CoCuIn2 (Fm-3m)

CoCuIn2 was built from CoCuAl2 (Fm-3m; itself made from IrCoAl2 by substitution) by replacing Al by In.

Structure relaxed by PBEsol in our DFT code. Relaxed separately: the machine-learned potential PET-OMat-S.

Computing times, on virtual CPUs of a shared Intel Xeon (Granite Rapids) server
Method | k-points | One run
PBEsol (our DFT code) | 12×12×12 | 24 s on 1 CPU
r2SCAN (VASP) | 12×12×12 | not given
PET-OMat-S | n/a | under 1 s on 1 CPU
One run is the wall time to compute the 4-atom cell from scratch, at fixed geometry with those k-points, plus any analysis of its bands, orbitals and charges, which differs between methods.

The properties listed below are for a state with no moment on Co. The plasma energy is the unscreened one, from the bands' slopes on the Fermi surface, which was sampled on a fine grid of its own, and not on the k-mesh. It is not the plasmon's energy, which is shifted by transitions between bands. Among metals that have been measured, Drude fits to optical data mostly come within 10% of such values for simple and noble metals. They are up to about 40% lower for transition metals and their compounds, and lower still for strongly correlated ones. The product ρλ of resistivity and mean free path follows from the Fermi surface alone, which was sampled on a fine grid of its own, and not on the k-mesh. It assumes one mean free path λ for all electrons, and gives neither ρ nor λ by itself. The smaller it is, the less resistivity a thin film's or wire's surfaces add. As a guide to real films it is rough: among metals that have been measured, fits to resistivity against thickness match it for some, and are larger for most, at times tenfold.

The crystal is cubic (Fm-3m). Its primitive cell in POSCAR format:
CoCuIn2
1.0
0 3.1294 3.1294
3.1294 0 3.1294
3.1294 3.1294 0
In Co Cu
2 1 1
Direct
0.25 0.25 0.25
0.75 0.75 0.75
0 0 0
0.5 0.5 0.5

Formation energy (eV/atom): PBEsol gives 0.120, PET-OMat-S gives 0.149
Volume per atom (Å³): PBEsol gives 15.32, PET-OMat-S gives 16.08
Drude plasma energy (mean over directions), in eV: PBEsol gives 5.72
Resistivity times mean free path, ρλ (mean over directions), in 10⁻¹⁶ Ω m²: PBEsol gives 8.85

It has no band gap in PBEsol, and the states at the Fermi level are mainly Co d.

At 0 K, PBEsol finds an imaginary vibration in a supercell of 108 atoms, which may only come from too few k-points, though PBEsol in the program VASP finds no imaginary vibration at the zone centre. In PBEsol it is unstable against its elements.